Crystal record: CoCu2In (P4/mmm)

CoCu2In was built from NiCu2Al (P2/m; itself made from Al by substitution) by replacing Ni by Co, then replacing Al by In.

The geometry is from PBE (GPAW, 650 eV cutoff) under symmetry constraints.

Computing times, on virtual CPUs of a shared server
Method | k-points | One run
PBE (GPAW) | 9×13×9 | 4 min on 2 CPUs
revTPSS (VASP) | 9×13×9 | not given
One run is the wall time to compute the 4-atom cell from scratch, at fixed geometry with those k-points, plus any analysis of its bands, orbitals and charges, which differs between methods.

The cell's proportions changed by 53% as it relaxed. The density of states is a broadened average over interpolated bands, and can be 20% or more from the value at the Fermi level itself. The orbitals' densities at the program's own Fermi level add up to more than the PBE density of states. Two such values in three are over 10% too low, and some by half. The properties listed below are for a state with no moment on Co. The Fermi velocity is from interpolated bands, which at times puts it 10 to 20% too low.

Formation energy (eV/atom): PBE gives 0.107
Volume per atom (Å³): PBE gives 13.71
Density of states at E_F (states/eV per atom): PBE gives 0.48
Mean Fermi velocity (10⁵ m/s): PBE gives 3.4

It has no band gap in PBE, and the states at the Fermi level are mainly Co d. LDA in the program VASP has no result, as it relaxes the parent to another structure. Local-orbital PBE in the program SIESTA has no result, as it relaxes the parent to another structure.

In PBE it is unstable against its elements.

The crystal is tetragonal (P4/mmm). Its primitive cell in POSCAR format:
CoCu2In
1.0
0 0.4933 3.9226
-3.7246 0 0
0 -3.6953 0.4647
In Co Cu
1 1 2
Direct
0.5 0.5 0
0.5 0 0.5
0 0 0
0 0.5 0.5